Monoclinic Ag4SiGeS6 from first principles

This crystal was derived from Ag2GeS3 (Cmc21) by replacing 50% of the Ge by Si in an ordered pattern.

How was it computed?
Structure relaxed by HSE06 in the program VASP. Also run on that structure: G0W0@HSE06 (VASP). Relaxed separately: r2SCAN (VASP).

Computing times, on virtual CPUs of a shared Intel Xeon server
Method | k-points | One run
HSE06 (VASP) | 2×2×2 | 8.3 min on 2 CPUs
r2SCAN (VASP) | 4×4×4 | 4.3 min on 2 CPUs
SCAN (VASP) | 4×4×4 | 10 min on 1 CPU
LMBJ (VASP) | 4×4×4 | 6.7 min on 1 CPU
DD-r2SCANH (VASP) | 3×3×2 | 2 min on 16 CPUs
G0W0@HSE06 (VASP) | 2×2×2 | 37 min on 16 CPUs
evGW0@r2SCAN (VASP) | 2×2×2 | 14 min on 16 CPUs
One run is the wall time to compute the 12-atom cell from scratch, at fixed geometry with those k-points, plus any analysis of its bands, orbitals and charges, which differs between methods. One run of DD-r2SCANH (VASP) leaves out the run for its permittivity. Semilocal runs correct the energies, forces and stresses of HSE06 (VASP) for a coarse k-mesh, and a single run's time leaves them out.

The G0W0@HSE06 gap is rough, as its basis and k-mesh aren't fully converged. The formation energy's elemental references include the S8 molecule. Optical values are for the mean permittivity over polarisations, from direct transitions, broadened by 0.1 eV or more, and lack excitons, local fields and phonons. They have a k-mesh of their own (6×6×6), which can leave them a few per cent off. For G0W0@HSE06 they come from the transitions of r2SCAN, all moved by the difference between the direct gaps, which can jump by a few tenths of an eV where that gap changes its k-point or its bands. For HSE06 they come from its own bands, often on a coarser mesh. The onset of absorption is not the band gap. In tests on known crystals, it was typically 23% too low in PBEsol and 8% too low in r2SCAN, but 9% too high with the hybrid HSE06. The HSE06 k-mesh is coarse, which can put its gap about 0.1 eV off.

Where are the atoms?
Monoclinic, Cm (No. 8), with a = 7.039 Å, b = 11.843 Å, c = 6.363 Å, β = 90.6°
S 2a (0.638, 0, 0.823), 2a (0.369, 0, 0.340), 4b (0.295, 0.3510, 0.394), 4b (0.199, 0.1558, 0.893)
Si 2a (0.656, 0, 0.472)
Ge 2a (0.344, 0, 0.971)
Ag 4b (0.356, 0.3463, 0.001), 4b (0.146, 0.1572, 0.496)

What does the calculation predict?
Property | Method and value
Band gap (eV) | HSE06 gives 2.05, G0W0@HSE06 gives 2.37, r2SCAN gives 1.19
Formation energy (eV/atom) | HSE06 gives −0.385, r2SCAN gives −0.386
Volume per atom (Å³) | HSE06 gives 22.10, r2SCAN gives 21.77
Onset of strong absorption (10 per μm), in eV | HSE06 gives 3.01, G0W0@HSE06 gives 3.13, r2SCAN gives 2.14

In HSE06 the gap is indirect. The self-consistent evGW0@r2SCAN in the program VASP gives a band gap of 2.17 eV. Local-orbital LDA in the program PySCF disagrees on the band gap, giving 0.54 eV.

What is known of its stability?
At 0 K, the machine-learned potential PET-OMAD-S finds no imaginary vibration at the zone centre.